Trigonal CrVS2Se2 from first principles

The starting structure is that of MoSe2 (P6_3/mmc), with half of the Se replaced by S and Mo replaced by equal parts of Cr and V in one ordered arrangement.

The geometry is from rev-vdW-DF2 (VASP, 500 eV cutoff) under symmetry constraints. Single-point runs followed with LDA (Quantum ESPRESSO). Values from r2SCAN+rVV10 (VASP) follow a separate relaxation.

Computing times, on virtual CPUs of a shared server
Method | k-points | One run
rev-vdW-DF2 (VASP) | 14×14×3 | not given
LDA (Quantum ESPRESSO) | 14×14×3 | 9.9 min on 12 CPUs
r2SCAN+rVV10 (VASP) | 14×14×3 | not given
One run is the wall time to compute the 6-atom cell from scratch, at fixed geometry with those k-points, plus any analysis of its bands, orbitals and charges, which differs between methods.

The density of states is a broadened average over interpolated bands, and can be 20% or more from the value at the Fermi level itself. The formation energy's elemental references include the S8 molecule. The spins were started parallel, and another order may lie lower.

Property | Method and value
Formation energy (eV/atom) | rev-vdW-DF2 gives −0.759, r2SCAN+rVV10 gives −0.757
Spin moment per atom (μB) | rev-vdW-DF2 gives 0.12, r2SCAN+rVV10 gives 0.16, LDA gives 0.07
Volume per atom (Å³) | rev-vdW-DF2 gives 17.81, r2SCAN+rVV10 gives 18.27
Density of states at E_F (states/eV per atom) | rev-vdW-DF2 gives 0.37, r2SCAN+rVV10 gives 0.11, LDA gives 0.49

It has no band gap in rev-vdW-DF2, and the states at the Fermi level are mainly V d.

The crystal is trigonal, P3m1 (No. 156), with a = 3.174 Å, c = 12.242 Å. Its sites are S 1a (0, 0, 0.8751), 1b (1/3, 2/3, 0.3686); V 1b (1/3, 2/3, 0.7579); Cr 1a (0, 0, 0.2540); Se 1a (0, 0, 0.6213), 1b (1/3, 2/3, 0.1232).